Relaxed structures: PdNi3Ge2Si2

In PdNi3Ge2Si2, every Pd atom was replaced by Co or Pt. Each began in the structure of PdNi3Ge2Si2, and the atoms and the lattice relaxed within its symmetry.

PtNi3Ge2Si2 (Pm), relaxed in PBEsol:
{"group": "Pm", "cell": {"a": 5.315, "b": 3.459, "c": 5.769, "beta": 90.41}, "sites": [["Ge", "1a", 0.6914, 0, 0.099], ["Ge", "1b", 0.8325, 0.5, 0.5776], ["Ni", "1a", 0.0102, 0, 0.8183], ["Ni", "1b", 0.0019, 0.5, 0.1903], ["Ni", "1b", 0.4833, 0.5, 0.3056], ["Pt", "1a", 0.4921, 0, 0.6881], ["Si", "1a", 0.1819, 0, 0.3951], ["Si", "1b", 0.3067, 0.5, 0.9258]]}

CoNi3Ge2Si2 (Pm), held on the lattice of PdNi3Ge2Si2, relaxed in PBEsol:
{"group": "Pm", "cell": {"a": 5.342, "b": 3.409, "c": 5.783, "beta": 90.47}, "sites": [["Co", "1a", 0.4942, 0, 0.6935], ["Ge", "1a", 0.6857, 0, 0.0795], ["Ge", "1b", 0.8038, 0.5, 0.5863], ["Ni", "1a", 0.0167, 0, 0.8092], ["Ni", "1b", 0.009, 0.5, 0.1919], ["Ni", "1b", 0.4825, 0.5, 0.3089], ["Si", "1a", 0.1909, 0, 0.4194], ["Si", "1b", 0.3173, 0.5, 0.9112]]}
